Relaxed structures: NbFePd14

In NbFePd14, one Pd atom in 28 (site 4 of 5) was replaced by Co or Au. All runs used one cell of 32 atoms, in which the atoms and the lattice relaxed.

NbFePd14 (P4/mmm), spin-polarized, relaxed in PBEsol:
{"group": "P4/mmm", "cell": {"a": 5.501, "c": 7.687}, "sites": [["Fe", "1c", 0.5, 0.5, 0], ["Nb", "1a", 0, 0, 0], ["Pd", "1b", 0, 0, 0.5], ["Pd", "1d", 0.5, 0.5, 0.5], ["Pd", "2e", 0, 0.5, 0.5], ["Pd", "2f", 0, 0.5, 0], ["Pd", "8r", 0.2505, 0.2505, 0.243]]}

NbFePd14 (P4/mmm), spin-polarized, relaxed in r2SCAN:
{"group": "P4/mmm", "cell": {"a": 5.558, "c": 7.722}, "sites": [["Fe", "1c", 0.5, 0.5, 0], ["Nb", "1a", 0, 0, 0], ["Pd", "1b", 0, 0, 0.5], ["Pd", "1d", 0.5, 0.5, 0.5], ["Pd", "2e", 0, 0.5, 0.5], ["Pd", "2f", 0, 0.5, 0], ["Pd", "8r", 0.2502, 0.2502, 0.242]]}

Co substituting for Pd (site 4 of 5) in NbFePd14 (P4/mmm), 1 in 28, spin-polarized, relaxed in PBEsol:
{"group": "Fmmm", "cell": {"a": 10.969, "b": 10.969, "c": 15.345}, "sites": [["Co", "4a", 0, 0, 0], ["Fe", "8g", 0.2469, 0, 0], ["Nb", "8h", 0, 0.2493, 0], ["Pd", "4b", 0, 0, 0.5], ["Pd", "8c", 0, 0.25, 0.25], ["Pd", "8d", 0.25, 0, 0.25], ["Pd", "8e", 0.25, 0.25, 0], ["Pd", "8f", 0.25, 0.25, 0.25], ["Pd", "8i", 0, 0, 0.25], ["Pd", "32p", 0.1234, 0.1224, 0.1191], ["Pd", "32p", 0.1258, 0.1251, 0.3783]]}

Co substituting for Pd (site 4 of 5) in NbFePd14 (P4/mmm), 1 in 28, spin-polarized, relaxed in r2SCAN:
{"group": "Fmmm", "cell": {"a": 11.091, "b": 11.105, "c": 15.403}, "sites": [["Co", "4a", 0, 0, 0], ["Fe", "8g", 0.2495, 0, 0], ["Nb", "8h", 0, 0.2474, 0.5], ["Pd", "4b", 0, 0, 0.5], ["Pd", "8c", 0, 0.25, 0.25], ["Pd", "8d", 0.25, 0, 0.25], ["Pd", "8e", 0.25, 0.25, 0], ["Pd", "8f", 0.25, 0.25, 0.25], ["Pd", "8i", 0, 0, 0.2494], ["Pd", "32p", 0.1231, 0.1222, 0.1179], ["Pd", "32p", 0.1258, 0.1253, 0.3785]]}

Au substituting for Pd (site 4 of 5) in NbFePd14 (P4/mmm), 1 in 28, spin-polarized, relaxed in PBEsol:
{"group": "Fmmm", "cell": {"a": 11.024, "b": 11.042, "c": 15.37}, "sites": [["Au", "4a", 0, 0, 0], ["Fe", "8g", 0.247, 0, 0.5], ["Nb", "8h", 0, 0.2459, 0.5], ["Pd", "4b", 0, 0, 0.5], ["Pd", "8c", 0, 0.25, 0.25], ["Pd", "8d", 0.25, 0, 0.25], ["Pd", "8e", 0.25, 0.25, 0], ["Pd", "8f", 0.25, 0.25, 0.25], ["Pd", "8i", 0, 0, 0.2501], ["Pd", "32p", 0.1253, 0.1247, 0.3784], ["Pd", "32p", 0.1258, 0.1255, 0.1219]]}

Au substituting for Pd (site 4 of 5) in NbFePd14 (P4/mmm), 1 in 28, spin-polarized, relaxed in r2SCAN:
{"group": "Fmmm", "cell": {"a": 11.141, "b": 11.16, "c": 15.438}, "sites": [["Au", "4a", 0, 0, 0], ["Fe", "8g", 0.2467, 0, 0.5], ["Nb", "8h", 0, 0.2455, 0.5], ["Pd", "4b", 0, 0, 0.5], ["Pd", "8c", 0, 0.25, 0.25], ["Pd", "8d", 0.25, 0, 0.25], ["Pd", "8e", 0.25, 0.25, 0], ["Pd", "8f", 0.25, 0.25, 0.25], ["Pd", "8i", 0, 0, 0.2501], ["Pd", "32p", 0.1251, 0.1248, 0.3789], ["Pd", "32p", 0.1257, 0.1256, 0.1214]]}
